Relaxed structures: Ti2CuAl

Films of Ti2CuAl with (001) faces were cut to different thicknesses. Each has the bulk's composition, and bare surfaces. Indices refer to the conventional cell of the ordered crystal (P21/m). On the tetragonal axes of the simpler crystal in which Al and Cu aren't told apart, (001) is of the type {001}. The in-plane lattice was held at the bulk's, and all atoms relaxed.

The (001) surface of Ti2CuAl (P21/m), 7.5 Å film, relaxed in r2SCAN (VASP):
8
Lattice="2.8802 0 0 0 5.6553 0 0 0 18.5533" pbc="T T F"
Ti 2.16 3.573 6.547
Ti 2.16 0.75 6.716
Cu 0.72 2.233 8.411
Al 0.72 4.857 8.495
Al 2.16 0.951 10.058
Cu 2.16 3.575 10.142
Ti 0.72 5.058 11.837
Ti 0.72 2.234 12.006

The (001) surface of Ti2CuAl (P21/m), 7.5 Å film, relaxed in PBEsol (VASP):
8
Lattice="2.8454 0 0 0 5.5821 0 0 0 18.5533" pbc="T T F"
Ti 2.134 3.524 6.526
Ti 2.134 0.738 6.696
Cu 0.711 2.193 8.395
Al 0.711 4.792 8.475
Al 2.134 0.941 10.079
Cu 2.134 3.54 10.159
Ti 0.711 4.995 11.858
Ti 0.711 2.208 12.027

The (001) surface of Ti2CuAl (P21/m), 15.0 Å film, relaxed in r2SCAN (VASP):
16
Lattice="2.8802 0 0 0 5.6553 0 0 0 26.044" pbc="T T F"
Ti 2.16 3.561 6.548
Ti 2.16 0.76 6.735
Cu 0.72 2.259 8.435
Al 0.72 4.851 8.481
Al 2.16 0.928 10
Cu 2.16 3.597 10.142
Ti 0.72 2.239 12.043
Ti 0.72 5.068 11.963
Ti 2.16 0.818 14.001
Ti 2.16 3.644 14.081
Cu 0.72 5.114 15.902
Al 0.72 2.128 16.044
Cu 2.16 0.797 17.609
Al 2.16 3.861 17.563
Ti 0.72 2.297 19.309
Ti 0.72 5.151 19.496

The (001) surface of Ti2CuAl (P21/m), 15.0 Å film, relaxed in PBEsol (VASP):
16
Lattice="2.8454 0 0 0 5.5821 0 0 0 26.044" pbc="T T F"
Ti 2.134 3.511 6.508
Ti 2.134 0.741 6.692
Cu 0.711 2.209 8.392
Al 0.711 4.781 8.443
Al 2.134 0.915 10.01
Cu 2.134 3.551 10.133
Ti 0.711 2.212 12.05
Ti 0.711 4.996 11.968
Ti 2.134 0.805 13.994
Ti 2.134 3.603 14.075
Cu 0.711 5.048 15.911
Al 0.711 2.102 16.034
Al 2.134 3.818 17.601
Cu 2.134 0.808 17.651
Ti 0.711 2.276 19.352
Ti 0.711 5.088 19.536

The (001) surface of Ti2CuAl (P21/m), 22.5 Å film, relaxed in r2SCAN (VASP):
24
Lattice="2.8802 0 0 0 5.6553 0 0 0 33.5347" pbc="T T F"
Ti 2.16 3.573 6.533
Ti 2.16 0.766 6.716
Cu 0.72 2.264 8.414
Al 0.72 4.863 8.469
Al 2.16 0.94 9.991
Cu 2.16 3.603 10.123
Ti 0.72 2.247 12.037
Ti 0.72 5.075 11.952
Ti 2.16 0.815 13.994
Ti 2.16 3.658 14.086
Cu 0.72 5.139 15.913
Al 0.72 2.119 16.024
Al 2.16 3.841 17.511
Cu 2.16 0.822 17.622
Ti 0.72 2.303 19.449
Ti 0.72 5.146 19.541
Ti 2.16 3.713 21.498
Ti 2.16 0.886 21.583
Cu 0.72 2.357 23.412
Al 0.72 5.021 23.544
Al 2.16 1.098 25.066
Cu 2.16 3.696 25.121
Ti 0.72 5.194 26.819
Ti 0.72 2.388 27.002

The (001) surface of Ti2CuAl (P21/m), 22.5 Å film, relaxed in PBEsol (VASP):
24
Lattice="2.8454 0 0 0 5.5821 0 0 0 33.5347" pbc="T T F"
Ti 2.134 3.503 6.496
Ti 2.134 0.734 6.681
Cu 0.711 2.202 8.381
Al 0.711 4.774 8.431
Al 2.134 0.908 9.999
Cu 2.134 3.546 10.122
Ti 0.711 2.206 12.037
Ti 0.711 4.992 11.958
Ti 2.134 0.794 13.98
Ti 2.134 3.605 14.07
Cu 0.711 5.058 15.905
Al 0.711 2.091 15.997
Al 2.134 3.792 17.538
Cu 2.134 0.825 17.629
Ti 0.711 2.278 19.465
Ti 0.711 5.089 19.555
Ti 2.134 3.677 21.498
Ti 2.134 0.891 21.577
Cu 0.711 2.337 23.413
Al 0.711 4.975 23.536
Al 2.134 1.109 25.104
Cu 2.134 3.681 25.154
Ti 0.711 5.15 26.854
Ti 0.711 2.38 27.038
